Relaxed structures: Ge3Si3N8

Biaxial strain was applied to Ge3Si3N8 in the (010) plane. Positive strain is tensile. The atoms and the rest of the lattice relaxed, so that the only stress is the imposed one.

Ge3Si3N8 (C2), -2.4% biaxial strain in the (010) plane, relaxed in PBE (VASP):
{"group": "C2", "cell": {"a": 9.204, "b": 6.859, "c": 6.461, "beta": 134.42}, "sites": [["Ge", "2a", 0, 0.8652, 0], ["Ge", "4c", 0.1162, 0.2524, 0.867], ["N", "4c", 0.0336, 0.0265, 0.2578], ["N", "4c", 0.0346, 0.4812, 0.3182], ["N", "4c", 0.2166, 0.7841, 0.7357], ["N", "4c", 0.2263, 0.7082, 0.2059], ["Si", "2b", 0, 0.6332, 0.5], ["Si", "4c", 0.2486, 0.9983, 0.6221]]}

Ge3Si3N8 (C2), -1.2% biaxial strain in the (010) plane, relaxed in PBE (VASP):
{"group": "C2", "cell": {"a": 9.317, "b": 6.771, "c": 6.541, "beta": 134.42}, "sites": [["Ge", "2a", 0, 0.8653, 0], ["Ge", "4c", 0.1186, 0.2525, 0.8694], ["N", "4c", 0.0357, 0.027, 0.2591], ["N", "4c", 0.0363, 0.4811, 0.3206], ["N", "4c", 0.2157, 0.7841, 0.7365], ["N", "4c", 0.2251, 0.7079, 0.2028], ["Si", "2b", 0, 0.6331, 0.5], ["Si", "4c", 0.2487, 0.9982, 0.6206]]}

Ge3Si3N8 (C2), +1.2% biaxial strain in the (010) plane, relaxed in PBE (VASP):
{"group": "C2", "cell": {"a": 9.544, "b": 6.603, "c": 6.7, "beta": 134.42}, "sites": [["Ge", "2a", 0, 0.8655, 0], ["Ge", "4c", 0.1222, 0.2525, 0.8729], ["N", "4c", 0.039, 0.027, 0.2617], ["N", "4c", 0.039, 0.4816, 0.324], ["N", "4c", 0.2145, 0.7833, 0.7381], ["N", "4c", 0.2235, 0.708, 0.1983], ["Si", "2b", 0, 0.6331, 0.5], ["Si", "4c", 0.2488, 0.9982, 0.6183]]}

Ge3Si3N8 (C2), +2.4% biaxial strain in the (010) plane, relaxed in PBE (VASP):
{"group": "C2", "cell": {"a": 9.657, "b": 6.524, "c": 6.779, "beta": 134.42}, "sites": [["Ge", "2a", 0, 0.8657, 0], ["Ge", "4c", 0.1237, 0.2526, 0.8742], ["N", "4c", 0.0402, 0.4821, 0.3253], ["N", "4c", 0.0403, 0.0268, 0.2629], ["N", "4c", 0.2142, 0.7827, 0.7388], ["N", "4c", 0.223, 0.7084, 0.1965], ["Si", "2b", 0, 0.6331, 0.5], ["Si", "4c", 0.2488, 0.9981, 0.6175]]}

Ge3Si3N8 (C2), +2.4% biaxial strain in the (010) plane, other dimensions held, relaxed in PBE (VASP):
{"group": "C2", "cell": {"a": 9.657, "b": 6.686, "c": 6.779, "beta": 134.42}, "sites": [["Ge", "2a", 0, 0.8659, 0], ["Ge", "4c", 0.1222, 0.2523, 0.8726], ["N", "4c", 0.0406, 0.4802, 0.3271], ["N", "4c", 0.0407, 0.0286, 0.2619], ["N", "4c", 0.2128, 0.785, 0.7375], ["N", "4c", 0.2218, 0.7063, 0.1952], ["Si", "2b", 0, 0.6329, 0.5], ["Si", "4c", 0.2487, 0.9983, 0.6184]]}
